Computed properties of Be2Zn3SeSTe3 (Pm)

Be2Zn3SeSTe3 was derived from Mg2Zn3Se2Te3 (R3m; itself made from ZnTe by substitution) by replacing Mg by Be, then replacing 50% of the Se by S in an ordered pattern.

How was it computed?
PBE: plane-wave DFT (our DFT code), gave the structure
HSEsol: hybrid DFT (VASP), at the PBE geometry
PET-MAD-S 1.6: machine-learned potential, relaxed for itself

Computing times, on virtual CPUs of a shared Intel Xeon (Granite Rapids) server
Method | k-points | One run
PBE (our DFT code) | 5×3×1 | 3.8 min on 1 CPU
GLLB-SC (GPAW) | 5×3×1 | not given
HSEsol (VASP) | 3×2×1 | not given
PET-MAD-S 1.6 | n/a | under 1 s on 1 CPU
One run is the wall time to compute the 20-atom cell from scratch, at fixed geometry with those k-points, plus any analysis of its bands, orbitals and charges, which differs between methods.

Spin-orbit coupling is left out of the properties listed below, though the crystal holds Te. The formation energy's elemental references include the S8 molecule.

What does the calculation predict?
Property | PBE | HSEsol | PET-MAD-S 1.6
Band gap (eV) | 0.64 | 1.46 | n/a
Formation energy (eV/atom) | −0.503 | n/a | −0.653
Volume per atom (Å³) | 23.79 | n/a | 23.21
Bulk modulus (GPa) | n/a | n/a | 56

In PBE the gap is direct in this ordered cell; the valence edge is mainly Te p.

What is known of its stability?
At 0 K, PET-MAD-S 1.6 finds no imaginary vibration in a supercell of 80 atoms.

Where are the atoms?
The crystal is monoclinic (Pm). Its primitive cell in POSCAR format:
Be2Zn3SeSTe3
1.0
-2.0378 3.5295 0
6.0958 3.5194 -0.0032
-2.0254 -1.1694 -16.5855
Be Zn S Se Te
4 6 2 2 6
Direct
0 0.693 0.1078
0.5 0.2115 0.1024
0.5 0.5874 0.2697
0 0.0931 0.2751
0 0.4936 0.481
0.5 0.9929 0.4807
0 0.9 0.7039
0.5 0.4025 0.7057
0.5 0.8217 0.9307
0 0.3 0.9292
0.5 0.544 0.143
0.5 0.1626 0.9764
0 0.0498 0.1414
0 0.6564 0.9757
0 0.4419 0.322
0.5 0.939 0.3219
0 0.8487 0.5461
0.5 0.3487 0.5468
0.5 0.7586 0.7706
0 0.2546 0.7699